Relaxed structures: MgTlF3

Hydrostatic pressure was applied to MgTlF3. The atoms and the lattice relaxed at each pressure.

MgTlF3 (Pm-3m), relaxed in LDA (GPAW):
{"group": "Pm-3m", "cell": {"a": 4.0}, "sites": [["F", "3c", 0, 0.5, 0.5], ["Mg", "1b", 0.5, 0.5, 0.5], ["Tl", "1a", 0, 0, 0]]}

MgTlF3 (Pm-3m), relaxed in r2SCAN+SOC (our DFT code):
{"group": "Pm-3m", "cell": {"a": 4.078}, "sites": [["F", "3c", 0, 0.5, 0.5], ["Mg", "1b", 0.5, 0.5, 0.5], ["Tl", "1a", 0, 0, 0]]}

MgTlF3 (Pm-3m), at 2 GPa, relaxed in r2SCAN (our DFT code):
{"group": "Pm-3m", "cell": {"a": 4.048}, "sites": [["F", "3c", 0, 0.5, 0.5], ["Mg", "1b", 0.5, 0.5, 0.5], ["Tl", "1a", 0, 0, 0]]}

MgTlF3 (Pm-3m), at 2 GPa, relaxed in PBEsol (our DFT code):
{"group": "Pm-3m", "cell": {"a": 4.043}, "sites": [["F", "3c", 0, 0.5, 0.5], ["Mg", "1b", 0.5, 0.5, 0.5], ["Tl", "1a", 0, 0, 0]]}

MgTlF3 (Pm-3m), at 2 GPa, relaxed in LDA (GPAW):
{"group": "Pm-3m", "cell": {"a": 3.972}, "sites": [["F", "3c", 0, 0.5, 0.5], ["Mg", "1b", 0.5, 0.5, 0.5], ["Tl", "1a", 0, 0, 0]]}

MgTlF3 (Pm-3m), at 2 GPa, relaxed in r2SCAN+SOC (our DFT code):
{"group": "Pm-3m", "cell": {"a": 4.047}, "sites": [["F", "3c", 0, 0.5, 0.5], ["Mg", "1b", 0.5, 0.5, 0.5], ["Tl", "1a", 0, 0, 0]]}

MgTlF3 (Pm-3m), at 4 GPa, relaxed in r2SCAN (our DFT code):
{"group": "Pm-3m", "cell": {"a": 4.02}, "sites": [["F", "3c", 0, 0.5, 0.5], ["Mg", "1b", 0.5, 0.5, 0.5], ["Tl", "1a", 0, 0, 0]]}

MgTlF3 (Pm-3m), at 4 GPa, relaxed in PBEsol (our DFT code):
{"group": "Pm-3m", "cell": {"a": 4.014}, "sites": [["F", "3c", 0, 0.5, 0.5], ["Mg", "1b", 0.5, 0.5, 0.5], ["Tl", "1a", 0, 0, 0]]}

MgTlF3 (Pm-3m), at 4 GPa, relaxed in LDA (GPAW):
{"group": "Pm-3m", "cell": {"a": 3.947}, "sites": [["F", "3c", 0, 0.5, 0.5], ["Mg", "1b", 0.5, 0.5, 0.5], ["Tl", "1a", 0, 0, 0]]}

MgTlF3 (Pm-3m), at 4 GPa, relaxed in r2SCAN+SOC (our DFT code):
{"group": "Pm-3m", "cell": {"a": 4.018}, "sites": [["F", "3c", 0, 0.5, 0.5], ["Mg", "1b", 0.5, 0.5, 0.5], ["Tl", "1a", 0, 0, 0]]}

MgTlF3 (Pm-3m), at 8 GPa, relaxed in r2SCAN (our DFT code):
{"group": "Pm-3m", "cell": {"a": 3.97}, "sites": [["F", "3c", 0, 0.5, 0.5], ["Mg", "1b", 0.5, 0.5, 0.5], ["Tl", "1a", 0, 0, 0]]}

MgTlF3 (Pm-3m), at 8 GPa, relaxed in PBEsol (our DFT code):
{"group": "Pm-3m", "cell": {"a": 3.962}, "sites": [["F", "3c", 0, 0.5, 0.5], ["Mg", "1b", 0.5, 0.5, 0.5], ["Tl", "1a", 0, 0, 0]]}

MgTlF3 (Pm-3m), at 8 GPa, relaxed in LDA (GPAW):
{"group": "Pm-3m", "cell": {"a": 3.903}, "sites": [["F", "3c", 0, 0.5, 0.5], ["Mg", "1b", 0.5, 0.5, 0.5], ["Tl", "1a", 0, 0, 0]]}

MgTlF3 (Pm-3m), at 8 GPa, relaxed in r2SCAN+SOC (our DFT code):
{"group": "Pm-3m", "cell": {"a": 3.968}, "sites": [["F", "3c", 0, 0.5, 0.5], ["Mg", "1b", 0.5, 0.5, 0.5], ["Tl", "1a", 0, 0, 0]]}
